Relaxed structures: Ba3Sc2ZrO9

One point defect at a time was put into Ba3Sc2ZrO9: O vacancy (next to 2 Sc); Ba vacancy (site 1 of 2); O interstitial. The perfect cell has 30 atoms. Its lattice was held, and the atoms relaxed.

A neutral O vacancy (next to 2 Sc) in Ba3Sc2ZrO9 (P-3m1), 30-atom cell, relaxed in r2SCAN:
{"group": "C2/m", "cell": {"a": 10.256, "b": 5.921, "c": 14.531, "beta": 90.0}, "sites": [["Ba", "2a", 0, 0, 0], ["Ba", "2c", 0, 0, 0.5], ["Ba", "4i", 0.1664, 0.5, 0.8268], ["Ba", "4i", 0.169, 0.5, 0.3415], ["O", "2d", 0, 0.5, 0.5], ["O", "4e", 0.25, 0.25, 0], ["O", "4f", 0.25, 0.25, 0.5], ["O", "4i", 0.1744, 0, 0.8232], ["O", "4i", 0.1747, 0, 0.3232], ["O", "8j", 0.0667, 0.2535, 0.1532], ["O", "8j", 0.0748, 0.2497, 0.6667], ["Sc", "4i", 0.1643, 0.5, 0.5837], ["Sc", "4i", 0.183, 0.5, 0.0916], ["Zr", "4i", 0.003, 0, 0.2495]]}

A neutral O vacancy (next to 2 Sc) in Ba3Sc2ZrO9 (P-3m1), 30-atom cell, relaxed in PBEsol:
{"group": "C2/m", "cell": {"a": 10.184, "b": 5.88, "c": 14.428, "beta": 90.0}, "sites": [["Ba", "2a", 0, 0, 0], ["Ba", "2c", 0, 0, 0.5], ["Ba", "4i", 0.1661, 0.5, 0.1732], ["Ba", "4i", 0.1691, 0.5, 0.6577], ["O", "2d", 0, 0.5, 0.5], ["O", "4e", 0.25, 0.25, 0], ["O", "4f", 0.25, 0.25, 0.5], ["O", "4i", 0.1758, 0, 0.678], ["O", "4i", 0.1777, 0, 0.1787], ["O", "8j", 0.0634, 0.2536, 0.8483], ["O", "8j", 0.0739, 0.2501, 0.3337], ["Sc", "4i", 0.1643, 0.5, 0.4162], ["Sc", "4i", 0.1816, 0.5, 0.9089], ["Zr", "4i", 0.0029, 0, 0.7511]]}

A neutral Ba vacancy (site 1 of 2) in Ba3Sc2ZrO9 (P-3m1), 30-atom cell, relaxed in r2SCAN:
{"group": "P-3m1", "cell": {"a": 5.921, "c": 14.531}, "sites": [["Ba", "1b", 0, 0, 0.5], ["Ba", "2d", "1/3", "2/3", 0.1558], ["Ba", "2d", "1/3", "2/3", 0.6644], ["O", "3e", 0, 0.5, 0], ["O", "3f", 0, 0.5, 0.5], ["O", "6i", 0.1647, 0.3294, 0.3343], ["O", "6i", 0.1723, 0.3447, 0.8271], ["Sc", "2d", "1/3", "2/3", 0.4158], ["Sc", "2d", "1/3", "2/3", 0.9177], ["Zr", "2c", 0, 0, 0.2441]]}

A neutral Ba vacancy (site 1 of 2) in Ba3Sc2ZrO9 (P-3m1), 30-atom cell, relaxed in PBEsol:
{"group": "P-3m1", "cell": {"a": 5.88, "c": 14.428}, "sites": [["Ba", "1b", 0, 0, 0.5], ["Ba", "2d", "1/3", "2/3", 0.1555], ["Ba", "2d", "1/3", "2/3", 0.6646], ["O", "3e", 0, 0.5, 0], ["O", "3f", 0, 0.5, 0.5], ["O", "6i", 0.1645, 0.329, 0.335], ["O", "6i", 0.1731, 0.3462, 0.8265], ["Sc", "2d", "1/3", "2/3", 0.416], ["Sc", "2d", "1/3", "2/3", 0.918], ["Zr", "2c", 0, 0, 0.2445]]}

A neutral O interstitial in Ba3Sc2ZrO9 (P-3m1), 30-atom cell, relaxed in r2SCAN:
31
Lattice="5.9215 0 0 -2.9607 5.1282 0 0 0 14.5311" pbc="T T T"
O 1.465 2.505 0.015
O 0.07 5.111 0.05
Sc 2.913 1.756 1.146
O 4.929 1.016 2.03
O 1.504 0.833 2.435
Ba 0.073 3.383 2.405
O 2.968 3.425 2.444
O 3.959 0.652 2.931
Zr -2.809 5.025 3.772
O 0.017 1.668 4.848
O -1.331 4.292 4.847
O 1.663 4.166 4.995
Ba 2.978 1.71 5.115
Sc 0.059 3.369 6.125
O 1.497 2.5 7.348
O -1.454 2.55 7.3
O 0.059 5.088 7.325
Ba -2.915 5.099 7.358
Sc 3.014 1.677 8.536
O 1.537 0.819 9.737
O 4.504 0.829 9.722
Ba 0.048 3.39 9.688
O 3.011 3.396 9.728
Zr -2.916 5.103 10.919
O 0.039 1.684 12.124
Ba 3.011 1.681 12.142
O 1.545 4.247 12.139
O -1.419 4.265 12.117
Sc 0.052 3.404 13.34
Ba -2.863 5.059 14.425
O 4.4 2.604 14.491

A neutral O interstitial in Ba3Sc2ZrO9 (P-3m1), 30-atom cell, relaxed in PBEsol:
31
Lattice="5.8799 0 0 -2.94 5.0922 0 0 0 14.4284" pbc="T T T"
O 1.453 2.477 0.008
O 0.086 5.071 0.053
Sc 2.891 1.739 1.139
O 4.885 0.996 2.027
O 1.481 0.822 2.396
Ba 0.07 3.35 2.378
O 2.933 3.393 2.43
O 3.913 0.633 2.921
Zr -2.787 4.992 3.744
O 0.003 1.671 4.797
O -1.282 4.291 4.793
O 1.684 4.123 4.992
Ba 2.957 1.7 5.09
Sc 0.06 3.348 6.078
O -1.459 2.547 7.235
O 1.469 2.461 7.302
O 0.065 5.05 7.278
Ba -2.894 5.065 7.312
Sc 2.994 1.668 8.473
O 4.483 0.834 9.643
Ba 0.047 3.368 9.616
O 1.539 0.814 9.678
O 2.989 3.375 9.654
Zr -2.895 5.069 10.843
O 0.026 1.675 12.042
O -1.408 4.243 12.038
Ba 2.991 1.671 12.058
O 1.532 4.213 12.052
Sc 0.05 3.381 13.248
Ba -2.842 5.022 14.32
O 4.367 2.597 14.395
